Relaxed structures from a DFT study of Si on O's site in Ga2O3 (R-3c)

They can include metastable forms and reference structures, such as a clean host or a free molecule. Learned potentials proposed many of the starting structures, and made any amorphous part.

A periodic cell (Ga76O113Si, charge +5, atomic moments summing to 0.6 μB), relaxed in r2SCAN:
190
Lattice="7.4783 10.0743 4.4812 12.4638 -1.4392 -4.4812 -4.9855 11.5135 -4.4812" pbc="T T T"
O 8.405 11.47 -7.936
O 8.248 8.568 -7.783
O 5.668 10.221 -7.837
Ga 7.366 10.091 -7.073
Ga 9.966 11.519 -6.89
Ga 7.453 7.213 -6.424
Ga 4.954 11.531 -6.412
O 9.199 4.484 -5.571
O 6.467 5.773 -5.594
O 11.459 5.791 -5.559
O 4.209 7.079 -5.592
O 9.183 7.077 -5.587
O 1.723 8.789 -5.607
O 6.761 8.814 -5.582
O 3.998 10.087 -5.589
O 1.718 11.4 -5.559
O 6.751 11.36 -5.583
O 4.232 13.087 -5.555
O 6.475 14.418 -5.586
O 11.396 14.403 -5.584
O 9.179 15.657 -5.583
O 9.255 10.238 -5.488
O 11.434 11.525 -5.465
O 9.211 12.784 -5.496
Ga -0.011 8.64 -4.82
Ga 4.966 8.64 -4.772
Ga 9.999 8.556 -4.773
Ga 2.487 12.981 -4.776
Ga 7.378 12.987 -4.786
Ga 12.485 13.062 -4.778
Ga 9.93 17.304 -4.774
Ga 12.445 4.343 -4.746
Ga 7.475 4.366 -4.733
Si 9.954 11.528 -4.464
Ga 12.406 1.47 -4.195
Ga 4.975 5.788 -4.171
Ga 9.958 5.757 -4.156
Ga -2.511 10.064 -4.194
Ga 2.511 10.079 -4.207
Ga 4.953 14.413 -4.158
Ga 12.417 18.716 -4.192
Ga 7.403 10.024 -4.142
Ga 9.918 14.495 -4.141
Ga 12.546 10.179 -4.041
O 5.952 4.351 -3.36
O 3.233 5.651 -3.361
O 0.753 7.334 -3.373
O 5.736 7.365 -3.366
O 10.72 7.397 -3.351
O 3.465 8.656 -3.358
O 13.371 8.651 -3.39
O 10.714 10.255 -3.435
O 8.495 11.506 -3.445
O 10.672 12.81 -3.441
O 8.191 14.222 -3.354
O -1.777 14.345 -3.448
O 8.434 17.273 -3.373
O 10.692 18.59 -3.36
O 8.428 0.024 -3.342
O 10.706 1.317 -3.319
O 8.221 3.039 -3.323
O 13.213 2.977 -3.306
O 10.944 4.334 -3.333
O 13.203 5.634 -3.331
O 8.228 5.66 -3.336
O -1.526 8.659 -3.305
O 8.499 8.667 -3.344
O 0.758 9.907 -3.345
O 5.709 9.973 -3.34
O -1.639 11.578 -3.347
O 3.187 11.661 -3.314
O 13.188 11.759 -3.319
O 5.99 12.929 -3.345
O 0.944 13.032 -3.339
O 3.223 14.279 -3.338
O 13.132 14.274 -3.342
O 5.716 15.969 -3.34
O 10.709 15.989 -3.343
O 15.675 16.001 -3.342
O 13.427 17.312 -3.337
Ga 0.114 11.512 -2.707
Ga 14.969 2.974 -2.583
Ga 5.002 2.914 -2.537
Ga 9.948 2.895 -2.514
Ga -2.538 7.209 -2.514
Ga 2.495 7.223 -2.538
Ga 7.448 7.209 -2.511
Ga 12.45 7.207 -2.504
Ga 4.941 11.526 -2.507
Ga 14.97 11.551 -2.487
Ga 2.465 15.861 -2.521
Ga 7.445 15.864 -2.524
Ga 12.439 15.878 -2.508
Ga 9.954 20.159 -2.548
Ga 0.004 8.539 -2.018
Ga 9.932 11.561 -2.031
Ga 4.989 -0.004 -1.927
Ga 7.473 4.35 -1.916
Ga 12.425 4.348 -1.931
Ga 2.477 4.385 -1.929
Ga 9.903 8.589 -1.858
Ga 4.961 8.661 -1.928
Ga 14.937 8.661 -1.927
Ga 2.48 12.996 -1.944
Ga 17.422 12.992 -1.909
Ga 7.379 13.053 -1.859
Ga -0.024 17.313 -1.941
Ga 4.943 17.278 -1.918
Ga 9.946 17.29 -1.936
Ga 12.537 13.001 -1.839
O 11.666 8.581 -1.152
O 4.224 1.585 -1.123
O 1.462 2.944 -1.148
O 6.481 2.904 -1.106
O -0.784 4.221 -1.09
O 4.219 4.23 -1.117
O 9.2 4.195 -1.092
O 1.709 5.929 -1.097
O 6.697 5.911 -1.104
O 11.674 5.924 -1.11
O 16.645 5.906 -1.115
O 3.969 7.234 -1.119
O 8.949 7.179 -1.089
O 13.932 7.228 -1.119
O 1.679 8.548 -1.119
O 6.705 8.531 -1.121
O 16.663 8.53 -1.123
O 4.184 10.239 -1.11
O 14.168 10.234 -1.135
O 1.294 11.536 -1.121
O 6.506 11.526 -1.141
O 16.45 11.539 -1.102
O 4.195 12.842 -1.105
O 14.231 12.857 -1.073
O 1.707 14.53 -1.105
O 11.644 14.514 -1.141
O 6.649 14.586 -1.094
O 8.951 15.846 -1.136
O 3.953 15.855 -1.093
O 1.684 17.149 -1.081
O 6.685 17.164 -1.108
O 4.2 18.858 -1.084
O 6.478 20.157 -1.099
O 9.211 10.164 -0.995
O 11.512 11.599 -1.009
O 9.092 12.872 -0.999
Ga 2.448 1.495 -0.561
Ga 4.965 5.807 -0.293
Ga 9.946 5.753 -0.259
Ga 2.45 10.086 -0.292
Ga 12.469 10.087 -0.253
Ga 17.41 10.093 -0.285
Ga 4.921 14.427 -0.25
Ga 9.933 14.448 -0.254
Ga 2.452 18.726 -0.284
Ga 7.419 10.082 -0.245
Ga 4.984 2.954 0.261
Ga 2.459 7.24 0.294
Ga 7.448 7.208 0.324
Ga 12.43 7.207 0.315
Ga 4.929 11.54 0.314
Ga 14.95 11.55 0.339
Ga 2.463 15.873 0.324
Ga 7.431 15.851 0.308
Ga 9.94 11.527 0.576
O 3.462 5.82 1.122
O 5.71 7.1 1.133
O 10.7 7.08 1.129
O 3.196 8.81 1.124
O 13.193 8.778 1.125
O 5.919 10.106 1.126
O 3.163 11.422 1.091
O 13.212 11.397 1.146
O 5.693 13.109 1.125
O 3.432 14.436 1.149
O 8.427 14.436 1.139
O 5.707 4.482 1.155
O 8.434 5.777 1.153
O 8.189 8.782 1.153
O 10.942 10.073 1.179
O 8.178 11.404 1.184
O 10.71 13.121 1.176
O 5.707 15.73 1.154
Ga 4.94 8.661 1.947
Ga 9.93 8.619 1.954
Ga 7.416 13.009 1.95
Ga 7.413 10.088 2.566
O 6.46 8.653 3.39
O 9.191 9.95 3.359
O 6.681 11.674 3.377

A periodic cell (Ga76O113Si, charge -1, atomic moments summing to 0.7 μB), relaxed in r2SCAN:
190
Lattice="7.4783 10.0743 4.4812 12.4638 -1.4392 -4.4812 -4.9855 11.5135 -4.4812" pbc="T T T"
O 8.384 11.59 -8.043
O 8.207 8.443 -7.911
O 5.701 10.206 -7.873
Ga 7.427 10.175 -7.153
Ga 7.467 7.212 -6.424
Ga 4.93 11.532 -6.425
Ga 10.218 11.844 -6.327
Si 9.151 10.062 -5.715
O 9.219 4.38 -5.587
O 6.49 5.741 -5.601
O 11.5 5.75 -5.615
O 9.2 6.911 -5.598
O 4.191 7.029 -5.598
O 6.607 8.666 -5.567
O 11.903 8.721 -5.58
O 1.733 8.756 -5.619
O 3.975 10.065 -5.61
O 1.722 11.388 -5.608
O 6.599 11.461 -5.592
O 11.938 11.46 -5.61
O 4.195 13.106 -5.607
O 9.189 13.278 -5.597
O 6.488 14.401 -5.603
O 11.503 14.416 -5.59
O 9.211 15.78 -5.622
Ga 7.471 4.306 -4.779
Ga 12.483 4.341 -4.784
Ga 10.161 8.399 -4.766
Ga 0.005 8.642 -4.79
Ga 4.925 8.595 -4.774
Ga 7.457 12.938 -4.782
Ga 2.478 12.952 -4.771
Ga 9.974 17.3 -4.777
Ga 12.542 13.023 -4.73
Ga 12.42 1.5 -4.245
Ga 4.989 5.74 -4.189
Ga 9.938 5.672 -4.188
Ga 7.407 9.976 -4.159
Ga -2.486 10.061 -4.198
Ga 2.501 10.082 -4.204
Ga 12.508 10.102 -4.179
Ga 4.982 14.393 -4.191
Ga 9.964 14.415 -4.173
Ga 12.465 18.689 -4.2
O -1.65 11.61 -3.473
O 8.443 -0.004 -3.358
O 10.694 1.326 -3.4
O 8.223 2.994 -3.352
O 13.207 3.054 -3.387
O 5.956 4.301 -3.36
O 10.951 4.304 -3.357
O 3.252 5.613 -3.365
O 13.223 5.652 -3.373
O 0.778 7.317 -3.37
O 10.738 7.257 -3.358
O -1.5 8.629 -3.358
O 3.467 8.628 -3.373
O 0.783 9.931 -3.388
O 3.26 11.646 -3.375
O 8.219 11.659 -3.358
O 10.957 12.95 -3.377
O 0.994 12.955 -3.373
O 3.252 14.267 -3.359
O 8.228 14.278 -3.356
O 15.718 15.94 -3.36
O 5.741 15.961 -3.363
O 10.727 15.964 -3.366
O 8.453 17.273 -3.36
O 13.429 17.25 -3.372
O 10.726 18.577 -3.369
O 8.217 5.592 -3.345
O 5.712 7.29 -3.321
O 13.47 8.642 -3.348
O 5.71 9.931 -3.337
O 10.825 9.948 -3.264
O 13.254 11.66 -3.33
O 5.955 12.971 -3.345
O -1.731 14.339 -3.345
O 13.247 14.268 -3.348
O 8.422 8.579 -3.232
Ga 9.971 11.503 -2.553
Ga 4.973 2.871 -2.535
Ga 9.964 2.871 -2.531
Ga 14.925 2.996 -2.543
Ga -2.491 7.18 -2.541
Ga 2.516 7.181 -2.54
Ga 7.45 7.159 -2.503
Ga 12.479 7.207 -2.519
Ga 0.024 11.492 -2.547
Ga 4.988 11.52 -2.536
Ga 14.976 11.512 -2.521
Ga 2.501 15.832 -2.529
Ga 7.473 15.83 -2.535
Ga 12.461 15.828 -2.528
Ga 9.954 20.141 -2.543
Ga 2.502 4.317 -1.957
Ga 0.056 8.598 -1.979
Ga 14.957 8.644 -1.95
Ga 17.459 12.928 -1.96
Ga 7.485 12.953 -1.955
Ga 9.955 17.26 -1.957
Ga 4.966 0.008 -1.937
Ga 7.476 4.3 -1.946
Ga 12.448 4.328 -1.945
Ga 4.99 8.631 -1.937
Ga 9.938 8.643 -1.939
Ga 12.465 12.933 -1.931
Ga 2.506 12.963 -1.947
Ga 0.019 17.279 -1.942
Ga 4.995 17.267 -1.949
O 1.525 2.895 -1.173
O 6.504 20.126 -1.156
O 4.205 1.589 -1.117
O 6.487 2.877 -1.119
O -0.744 4.207 -1.139
O 4.232 4.196 -1.116
O 9.212 4.19 -1.118
O 1.75 5.89 -1.13
O 6.727 5.868 -1.107
O 11.707 5.887 -1.121
O 16.695 5.892 -1.126
O 4.015 7.191 -1.118
O 8.997 7.18 -1.086
O 13.973 7.214 -1.116
O 1.781 8.493 -1.132
O 6.699 8.491 -1.078
O 11.691 8.487 -1.113
O 16.683 8.501 -1.124
O 4.237 10.203 -1.121
O 9.211 10.215 -1.111
O 14.196 10.202 -1.108
O 1.58 11.517 -1.123
O 6.501 11.514 -1.122
O 11.485 11.519 -1.099
O 16.459 11.506 -1.127
O 4.24 12.823 -1.122
O 9.221 12.823 -1.13
O 14.199 12.817 -1.107
O 1.792 14.549 -1.112
O 6.728 14.521 -1.123
O 11.705 14.506 -1.132
O 4.031 15.833 -1.118
O 8.989 15.826 -1.126
O 1.75 17.143 -1.12
O 6.731 17.137 -1.119
O 4.243 18.826 -1.136
Ga 2.45 1.427 -0.273
Ga 4.991 5.757 -0.291
Ga 9.973 5.753 -0.287
Ga 2.509 10.076 -0.298
Ga 7.474 10.068 -0.301
Ga 12.454 10.063 -0.298
Ga 17.44 10.071 -0.313
Ga 4.999 14.387 -0.303
Ga 9.969 14.386 -0.303
Ga 2.504 18.705 -0.307
Ga 4.991 2.883 0.283
Ga 2.497 7.222 0.281
Ga 7.486 7.193 0.307
Ga 12.457 7.197 0.3
Ga 4.992 11.514 0.289
Ga 9.974 11.512 0.286
Ga 14.941 11.507 0.303
Ga 2.532 15.834 0.301
Ga 7.481 15.831 0.287
O 5.745 4.446 1.124
O 8.458 5.75 1.13
O 3.483 5.792 1.113
O 5.748 7.06 1.131
O 10.729 7.059 1.122
O 3.261 8.772 1.117
O 8.233 8.764 1.119
O 13.214 8.765 1.114
O 5.967 10.073 1.11
O 10.951 10.072 1.118
O 3.265 11.387 1.128
O 8.238 11.379 1.104
O 13.21 11.377 1.129
O 5.753 13.088 1.104
O 10.729 13.084 1.107
O 3.49 14.383 1.119
O 8.459 14.396 1.099
O 5.751 15.699 1.119
Ga 4.994 8.641 1.941
Ga 9.967 8.633 1.942
Ga 7.497 12.947 1.92
Ga 7.475 10.081 2.527
O 6.492 8.636 3.347
O 9.212 9.929 3.336
O 6.677 11.654 3.289

A periodic cell (Ga32O47Si, charge +2), relaxed in r2SCAN:
80
Lattice="-4.9855 -8.6352 0 -9.971 0 0 -4.9855 -2.8784 -8.9624" pbc="T T T"
Ga -12.386 -4.425 -8.904
Ga -9.994 -8.589 -8.665
Ga -7.45 -4.302 -8.7
Ga -14.974 -8.637 -8.647
O -13.933 -10.032 -7.88
O -9.04 -10.034 -7.928
O -14.206 -6.995 -7.863
O -9.18 -7.031 -7.862
O -11.487 -5.777 -7.865
O -9.161 -4.446 -7.897
O -11.586 -2.968 -7.903
O -6.74 -2.73 -7.855
O -16.705 -8.761 -7.797
O -11.703 -8.757 -7.823
O -6.387 -5.676 -7.827
O -13.744 -4.158 -7.433
Ga -9.793 -2.848 -7.066
Ga -5.059 -2.742 -7.079
Ga -12.465 -7.198 -6.999
Ga -7.453 -7.109 -7.018
Ga -9.964 -5.74 -6.483
Ga -12.424 -10.05 -6.425
Ga -14.952 -5.763 -6.372
Si -12.427 -3.453 -6.41
Ga -17.415 -9.833 -6.245
O -10.749 -4.063 -5.82
O -10.63 -10.219 -5.604
O -15.565 -10.137 -5.61
O -13.173 -8.556 -5.577
O -8.267 -8.345 -5.571
O -15.958 -7.18 -5.586
O -10.932 -7.153 -5.598
O -8.234 -5.825 -5.638
O -5.652 -4.117 -5.589
O -8.407 -2.86 -5.619
O -13.305 -6.105 -5.532
Ga -14.92 -8.593 -4.755
Ga -9.972 -8.589 -4.766
Ga -7.489 -4.305 -4.796
Ga -12.732 -4.502 -4.506
Ga -12.467 -7.265 -4.176
Ga -7.483 -7.168 -4.155
Ga -10.016 -2.846 -4.203
Ga -5.092 -2.872 -4.085
O -11.45 -8.66 -3.377
O -6.508 -8.638 -3.364
O -6.741 -5.597 -3.369
O -9.056 -4.316 -3.402
O -6.805 -3.017 -3.365
O -4.185 -1.349 -3.447
O -14.203 -7.346 -3.319
O -9.231 -7.324 -3.331
O -11.772 -5.666 -3.32
O -11.688 -3.02 -3.277
O -9.235 -1.306 -3.342
O -4.13 -4.294 -3.218
Ga -7.511 -1.418 -2.618
Ga -9.997 -5.759 -2.542
Ga -5.04 -5.81 -2.475
Ga -2.484 -1.443 -2.549
Ga -7.506 -4.336 -1.957
Ga -14.956 -8.644 -1.942
Ga -9.969 -8.622 -1.932
Ga -12.487 -4.324 -1.855
O -5.928 -1.515 -1.235
O -13.197 -8.791 -1.123
O -8.223 -8.773 -1.149
O -10.764 -7.102 -1.074
O -5.778 -7.079 -1.14
O -13.47 -5.756 -1.102
O -8.496 -5.744 -1.132
O -10.762 -4.522 -1.099
O -5.782 -4.448 -1.095
O -8.293 -2.766 -1.127
O -3.207 -2.737 -1.104
O -10.886 -1.431 -1.041
Ga -10.023 -2.982 -0.372
Ga -12.51 -7.196 -0.26
Ga -7.497 -7.175 -0.327
Ga -4.942 -2.895 -0.313

A periodic cell (Ga32O47Si, charge +2), relaxed in r2SCAN:
80
Lattice="-4.9855 -8.6352 0 -9.971 0 0 -4.9855 -2.8784 -8.9624" pbc="T T T"
Ga -14.952 -8.645 -8.645
Ga -9.946 -8.552 -8.626
Ga -12.392 -4.388 -8.648
Ga -7.541 -4.351 -8.604
Ga -4.98 -2.89 -8.554
O -9.007 -10.053 -7.936
O -11.699 -8.758 -7.9
O -6.49 -5.787 -7.905
O -14.153 -4.452 -7.903
O -11.717 -2.781 -7.864
O -6.728 -2.755 -7.91
O -13.964 -10.075 -7.839
O -16.676 -8.795 -7.828
O -14.181 -7.066 -7.843
O -9.185 -7.037 -7.801
O -11.454 -5.794 -7.809
O -9.244 -4.443 -7.797
Ga -12.446 -7.221 -7.008
Ga -7.446 -7.24 -7.005
Ga -9.986 -2.851 -7.008
Ga -12.417 -10.101 -6.487
Ga -14.945 -5.748 -6.499
Ga -17.579 -10.234 -6.401
Ga -9.947 -5.755 -6.357
O -5.77 -4.169 -5.805
O -10.669 -10.09 -5.727
O -15.741 -10.244 -5.627
O -13.183 -8.515 -5.637
O -8.233 -8.539 -5.598
O -15.919 -7.178 -5.635
O -10.951 -7.197 -5.576
O -8.188 -5.877 -5.588
O -13.235 -5.833 -5.597
O -10.748 -4.187 -5.573
O -8.413 -2.877 -5.614
Si -4.735 -2.841 -5.566
Ga -14.952 -8.657 -4.937
Ga -7.43 -4.296 -4.76
Ga -9.946 -8.601 -4.719
Ga -12.422 -4.387 -4.648
Ga -12.436 -7.223 -4.184
Ga -7.456 -7.177 -4.204
Ga -9.966 -2.898 -4.208
O -6.485 -8.65 -3.413
O -14.186 -7.331 -3.417
O -9.182 -7.302 -3.358
O -8.974 -4.315 -3.369
Ga -4.898 -2.902 -3.366
O -9.184 -1.327 -3.421
O -11.49 -8.657 -3.322
O -11.67 -5.668 -3.335
O -6.66 -5.634 -3.344
O -11.721 -2.982 -3.349
O -6.762 -3.038 -3.257
O -3.879 -4.459 -3.172
O -4.19 -1.174 -3.2
Ga -9.936 -5.756 -2.55
Ga -4.957 -5.841 -2.465
Ga -7.499 -1.446 -2.505
Ga -2.447 -1.391 -2.474
Ga -14.928 -8.653 -2.225
Ga -9.955 -8.603 -1.882
Ga -7.48 -4.338 -1.924
Ga -12.428 -4.366 -1.842
O -8.212 -8.776 -1.072
O -13.329 -8.739 -1.063
O -5.707 -7.208 -1.085
O -10.708 -7.064 -1.103
O -13.433 -5.783 -1.058
O -8.455 -5.759 -1.126
O -10.693 -4.466 -1.127
O -5.709 -4.449 -1.115
O -8.216 -2.756 -1.107
O -3.251 -2.744 -1.113
O -5.958 -1.462 -1.109
O -10.835 -1.358 -1.059
Ga -12.412 -7.176 -0.266
Ga -7.51 -7.182 -0.312
Ga -9.941 -2.935 -0.315
Ga -4.975 -2.883 -0.204

A periodic cell (Ga32O47Si, charge +5, atomic moments summing to 0.6 μB), relaxed in r2SCAN:
80
Lattice="-4.9855 -8.6352 0 -9.971 0 0 -4.9855 -2.8784 -8.9624" pbc="T T T"
Ga -9.955 -5.76 -8.861
Ga -14.935 -8.621 -8.661
Ga -9.959 -8.591 -8.698
Ga -12.408 -4.335 -8.699
Ga -7.509 -4.334 -8.707
Ga -4.992 -2.877 -8.356
O -13.962 -10.085 -7.898
O -8.948 -10.044 -7.929
O -16.7 -8.74 -7.907
O -11.683 -8.741 -7.919
O -14.177 -7.034 -7.888
O -6.499 -5.737 -7.915
O -14.144 -4.456 -7.909
O -11.7 -2.76 -7.88
O -6.775 -2.741 -7.947
O -9.21 -7.105 -7.779
O -11.495 -5.728 -7.777
O -9.168 -4.433 -7.775
Ga -12.474 -7.219 -7.029
Ga -7.431 -7.176 -7.032
Ga -9.96 -2.842 -7.022
Ga -12.398 -10.101 -6.499
Ga -17.433 -10.037 -6.542
Ga -14.94 -5.684 -6.484
Ga -9.983 -5.746 -6.238
O -15.73 -10.207 -5.651
O -10.641 -10.205 -5.671
O -13.166 -8.519 -5.654
O -15.924 -7.143 -5.654
O -5.769 -4.14 -5.651
O -8.218 -8.549 -5.621
O -10.965 -7.203 -5.577
O -8.221 -5.917 -5.586
O -13.23 -5.838 -5.617
O -10.728 -4.148 -5.572
O -8.418 -2.861 -5.617
Ga -14.933 -8.615 -4.948
Ga -9.951 -8.632 -4.817
Ga -12.468 -4.3 -4.779
Ga -7.505 -4.341 -4.823
Si -5.127 -2.876 -4.762
Ga -12.437 -7.193 -4.222
Ga -7.456 -7.187 -4.223
Ga -9.96 -2.863 -4.223
O -4.225 -4.149 -3.603
O -6.472 -2.873 -3.553
O -4.208 -1.627 -3.641
O -6.471 -8.621 -3.439
O -9.207 -7.376 -3.387
O -14.178 -7.32 -3.439
O -11.737 -5.579 -3.377
O -8.929 -4.289 -3.386
O -9.205 -1.294 -3.437
O -11.445 -8.642 -3.333
O -6.713 -5.604 -3.334
O -11.711 -3 -3.339
Ga -2.458 -1.383 -2.659
Ga -4.951 -5.789 -2.647
Ga -9.953 -5.748 -2.598
Ga -7.514 -1.42 -2.63
Ga -4.945 -2.86 -2.323
Ga -14.938 -8.626 -2.166
Ga -10.005 -8.502 -1.923
Ga -7.538 -4.402 -1.928
Ga -12.317 -4.332 -1.908
O -8.246 -8.845 -1.252
O -10.749 -6.999 -1.151
O -8.476 -5.807 -1.16
O -13.487 -5.687 -1.234
O -10.633 -4.434 -1.157
O -5.721 -4.285 -1.215
O -3.356 -2.825 -1.196
O -8.136 -2.722 -1.228
O -5.805 -1.503 -1.2
O -13.27 -8.747 -1.092
O -5.693 -7.143 -1.08
O -10.867 -1.359 -1.071
Ga -7.515 -7.217 -0.357
Ga -12.457 -7.132 -0.371
Ga -9.903 -2.894 -0.339

A periodic cell (Ga32O47Si, charge +5, atomic moments summing to 0.6 μB), relaxed in r2SCAN:
80
Lattice="-4.9855 -8.6352 0 -9.971 0 0 -4.9855 -2.8784 -8.9624" pbc="T T T"
Ga -10.025 -8.606 -8.658
Ga -14.971 -8.64 -8.619
Ga -7.516 -4.3 -8.621
O -13.977 -10.065 -7.817
O -8.953 -10.04 -7.846
O -16.722 -8.807 -7.824
O -11.719 -8.811 -7.804
O -14.245 -7.012 -7.797
O -9.298 -7.026 -7.822
O -6.504 -5.732 -7.809
O -9.298 -4.473 -7.805
O -6.757 -2.777 -7.765
O -11.773 -5.594 -7.733
O -13.993 -4.315 -7.746
O -11.778 -3.044 -7.725
Ga -5.006 -2.765 -7.126
Ga -12.517 -7.289 -7.032
Ga -7.527 -7.205 -7.007
Ga -9.942 -2.849 -7.035
Si -12.514 -4.328 -6.709
Ga -12.495 -10.106 -6.393
Ga -17.46 -9.996 -6.39
Ga -15.093 -5.789 -6.384
Ga -9.97 -5.8 -6.387
O -13.265 -5.587 -5.674
O -11.059 -4.316 -5.664
O -13.289 -3.048 -5.701
O -10.682 -10.353 -5.582
O -15.744 -10.26 -5.605
O -13.245 -8.48 -5.593
O -8.291 -8.495 -5.597
O -16.011 -7.226 -5.587
O -11.044 -7.184 -5.61
O -8.265 -5.904 -5.59
O -8.546 -2.92 -5.585
Ga -14.997 -8.625 -4.782
Ga -9.998 -8.618 -4.785
Ga -7.631 -4.365 -4.696
Ga -12.524 -4.328 -4.281
Ga -12.468 -7.245 -4.135
Ga -7.518 -7.215 -4.14
Ga -10.021 -2.822 -4.135
Ga -5.048 -2.779 -4.034
O -11.464 -8.68 -3.42
O -14.227 -7.261 -3.416
O -6.777 -5.611 -3.35
O -9.111 -4.328 -3.384
O -6.798 -3.055 -3.433
O -9.266 -1.257 -3.397
O -4.184 -1.283 -3.374
O -6.509 -8.633 -3.342
O -9.263 -7.322 -3.345
O -4.155 -4.243 -3.294
O -11.788 -5.7 -3.217
O -11.692 -3 -3.221
Ga -7.528 -1.444 -2.761
Ga -10 -5.778 -2.482
Ga -5.048 -5.761 -2.515
Ga -2.489 -1.397 -2.466
Ga -14.998 -8.606 -1.953
Ga -9.966 -8.616 -1.947
Ga -7.522 -4.342 -1.913
Ga -12.465 -4.3 -1.684
O -13.211 -8.678 -1.23
O -8.334 -2.741 -1.232
O -5.938 -1.507 -1.248
O -8.251 -8.771 -1.077
O -5.765 -7.048 -1.103
O -13.534 -5.703 -1.087
O -8.505 -5.75 -1.091
O -3.236 -2.712 -1.061
O -10.763 -7.126 -1.042
O -10.737 -4.492 -1.044
O -5.825 -4.399 -1.046
O -10.92 -1.406 -1.035
Ga -7.508 -7.185 -0.304
Ga -12.526 -7.119 -0.344
Ga -10.012 -2.911 -0.305
Ga -4.957 -2.864 -0.313
Ga -7.483 -1.422 -0.173

A periodic cell (Ga32O47Si, charge +6), relaxed in HSE06:
80
Lattice="-4.9855 -8.6352 0 -9.971 0 0 -4.9855 -2.8784 -8.9624" pbc="T T T"
Ga -14.902 -8.598 -8.751
Ga -9.964 -8.699 -8.712
Ga -12.429 -4.378 -8.661
Ga -7.443 -4.377 -8.439
O -8.991 -10.197 -7.972
O -16.662 -8.782 -7.988
O -13.95 -10.008 -7.855
O -11.665 -8.807 -7.858
O -9.086 -7.226 -7.866
O -14.179 -7.07 -7.857
O -11.532 -2.878 -7.869
O -11.406 -5.799 -7.831
O -6.416 -5.784 -7.811
O -9.197 -4.566 -7.757
O -14.132 -4.435 -7.789
O -6.774 -2.764 -7.777
Ga -9.791 -2.88 -7.249
Ga -12.45 -7.238 -7.077
Ga -7.336 -7.248 -7.073
Ga -5.03 -2.91 -7.07
Ga -17.398 -10.157 -6.921
Ga -9.844 -6.055 -6.607
Ga -12.435 -10.077 -6.423
Ga -14.927 -5.778 -6.428
O -10.681 -10.27 -5.588
O -13.174 -8.531 -5.613
O -15.958 -7.248 -5.595
O -10.925 -7.215 -5.625
O -8.217 -6.009 -5.632
O -13.206 -5.923 -5.608
O -5.717 -4.192 -5.595
O -8.656 -2.922 -5.633
O -15.927 -10.151 -5.49
O -8.178 -8.891 -5.548
O -13.133 -2.805 -5.528
Ga -10.002 -8.651 -4.816
Ga -14.878 -8.593 -4.817
Ga -7.52 -4.375 -4.816
Ga -12.706 -4.43 -4.645
Si -12.436 -1.498 -4.506
Ga -12.44 -7.234 -4.206
Ga -7.47 -7.165 -4.162
Ga -5.125 -2.921 -4.151
Ga -9.838 -2.779 -4.036
O -6.735 -8.86 -3.476
O -9.045 -4.353 -3.48
O -11.691 -2.804 -3.503
O -3.929 -1.497 -3.486
O -11.409 -8.672 -3.386
O -14.218 -7.354 -3.381
O -9.2 -7.403 -3.407
O -11.71 -5.558 -3.441
O -6.74 -5.624 -3.383
O -6.815 -3.028 -3.39
O -4.05 -4.28 -3.314
O -9.19 -1.222 -3.34
Ga -9.951 -5.764 -2.606
Ga -5.023 -5.793 -2.563
Ga -7.421 -1.444 -2.522
Ga -2.484 -1.415 -2.073
Ga -14.848 -8.652 -1.877
Ga -9.969 -8.581 -1.935
Ga -12.468 -4.367 -1.852
Ga -7.461 -4.332 -1.929
O -5.768 -7.134 -1.19
O -10.711 -7.023 -1.209
O -13.475 -5.798 -1.203
O -8.459 -5.766 -1.179
O -10.707 -4.403 -1.197
O -5.874 -1.47 -1.204
O -13.122 -8.808 -1.132
O -5.729 -4.493 -1.128
O -8.199 -2.754 -1.123
O -8.313 -8.769 -0.994
O -3.192 -2.813 -1.012
O -10.884 -1.398 -1.028
Ga -12.441 -7.183 -0.567
Ga -4.995 -2.922 -0.382
Ga -7.465 -7.176 -0.308
Ga -9.914 -2.89 -0.286
